Crystal record: AgCu2GaO4 (I-42m)

AgCu2GaO4 was derived from AgZn2GaO4 (I-42m) by replacing Zn by Cu.

r2SCAN: meta-GGA DFT (our DFT code), gave the structure
HSE06: hybrid DFT (VASP), at the r2SCAN geometry
PBEsol: plane-wave DFT (our DFT code), relaxed for itself

Computing times, on virtual CPUs of a shared AMD EPYC server
Method | k-points | One run
r2SCAN (our DFT code) | 10×10×10 | 2 min on 2 CPUs
PBEsol (our DFT code) | 10×10×10 | 2 min on 1 CPU
LAK (VASP) | 10×10×10 | not given
MS1 (VASP) | 10×10×10 | not given
HISS (our DFT code) | 10×10×10 | 95 s on 16 CPUs
HSE06 (VASP) | 5×5×5 | not given
One run is the wall time to compute the 8-atom cell from scratch, at fixed geometry with those k-points, plus any analysis of its bands, orbitals and charges, which differs between methods.

The cell's proportions changed by 33% as it relaxed. The density of states is a broadened average over interpolated bands, and can be 20% or more from the value at the Fermi level itself. Bulk AgCu2GaO4 was computed with parallel spins. At its relaxed geometry under PBEsol, the lower of two antiparallel starts ends within 15 meV per magnetic atom, so the true order is left open.

{"space_group": "I-42m (No. 121)", "abc_angstrom": [5.172, 5.172, 6.915], "angles": [90, 90, 90], "sites": [["O", "8i", 0.2974, 0.2974, 0.1616], ["Cu", "4d", 0, 0.5, 0.25], ["Ga", "2b", 0, 0, 0.5], ["Ag", "2a", 0, 0, 0]]}

Property | Method and value
Band gap (eV) | r2SCAN gives 0.09, HSE06 gives 2.00, PBEsol gives 0.00
Formation energy (eV/atom) | r2SCAN gives −0.951, PBEsol gives −0.769
Spin moment per atom (μB) | r2SCAN gives 0.25, HSE06 gives 0.25, PBEsol gives 0.25
Volume per atom (Å³) | r2SCAN gives 11.56, PBEsol gives 11.51
Bulk modulus (GPa) | PBEsol gives 122
Density of states at E_F (states/eV per atom) | PBEsol gives 0.40

The r2SCAN gap is so narrow that the bands may be crossed or inverted. The hybrid HISS in our DFT code disagrees on the band gap, giving 2.95 eV. Local-orbital vdW-DF-cx in the program SIESTA disagrees on the spin moment per atom, giving 0.00 μB.

At 0 K, r2SCAN finds no imaginary vibration at the zone centre.